Relaxed structures: HfCoSi2

In HfCoSi2, every Hf atom was replaced by V, Nb or Ta. Each began in the structure of HfCoSi2, and the atoms and the lattice relaxed within its symmetry.

NbCoSi2 (Pmmm), held on the lattice of HfCoSi2, spin-polarized, relaxed in PBEsol (VASP):
{"group": "Pmmm", "cell": {"a": 3.746, "b": 3.77, "c": 3.863}, "sites": [["Co", "1g", 0, 0.5, 0.5], ["Nb", "1a", 0, 0, 0], ["Si", "1d", 0.5, 0, 0.5], ["Si", "1f", 0.5, 0.5, 0]]}
